Relaxed structures: Ta2Zn

In Ta2Zn, every Zn atom was replaced by Ag or Cd. Each began in the structure of Ta2Zn, and the atoms and the lattice relaxed within its symmetry.

Ta2Zn (Fmmm), relaxed in PBEsol (VASP):
{"group": "Fmmm", "cell": {"a": 3.522, "b": 4.305, "c": 13.049}, "sites": [["Ta", "8i", 0, 0, 0.3367], ["Zn", "4a", 0, 0, 0]]}

Ta2Zn (Fmmm), relaxed in SG4 (VASP):
{"group": "Fmmm", "cell": {"a": 3.533, "b": 4.307, "c": 13.051}, "sites": [["Ta", "8i", 0, 0, 0.3368], ["Zn", "4a", 0, 0, 0]]}

Ta2Ag (Fmmm), relaxed in PBEsol (VASP):
{"group": "Fmmm", "cell": {"a": 3.506, "b": 4.328, "c": 13.641}, "sites": [["Ag", "4a", 0, 0, 0], ["Ta", "8i", 0, 0, 0.3316]]}

Ta2Ag (Fmmm), relaxed in SG4 (VASP):
{"group": "Fmmm", "cell": {"a": 3.516, "b": 4.333, "c": 13.63}, "sites": [["Ag", "4a", 0, 0, 0], ["Ta", "8i", 0, 0, 0.3317]]}

Ta2Cd (Fmmm), relaxed in SG4 (VASP):
{"group": "Fmmm", "cell": {"a": 3.495, "b": 4.477, "c": 14.066}, "sites": [["Cd", "4a", 0, 0, 0], ["Ta", "8i", 0, 0, 0.3284]]}

Ta2Cd (Fmmm), relaxed in r2SCAN (VASP):
{"group": "Fmmm", "cell": {"a": 3.518, "b": 4.497, "c": 14.197}, "sites": [["Cd", "4a", 0, 0, 0], ["Ta", "8i", 0, 0, 0.3281]]}

Ta2Ag (Fmmm), held on the lattice of Ta2Zn, relaxed in PBEsol (VASP):
{"group": "Fmmm", "cell": {"a": 3.522, "b": 4.305, "c": 13.05}, "sites": [["Ag", "4a", 0, 0, 0], ["Ta", "8i", 0, 0, 0.3329]]}

Ta2Ag (Fmmm), held on the lattice of Ta2Zn, relaxed in SG4 (VASP):
{"group": "Fmmm", "cell": {"a": 3.532, "b": 4.308, "c": 13.052}, "sites": [["Ag", "4a", 0, 0, 0], ["Ta", "8i", 0, 0, 0.333]]}

Ta2Ag (Fmmm), held on the lattice of Ta2Zn, relaxed in r2SCAN (VASP):
{"group": "Fmmm", "cell": {"a": 3.564, "b": 4.315, "c": 13.138}, "sites": [["Ag", "4a", 0, 0, 0], ["Ta", "8i", 0, 0, 0.3327]]}
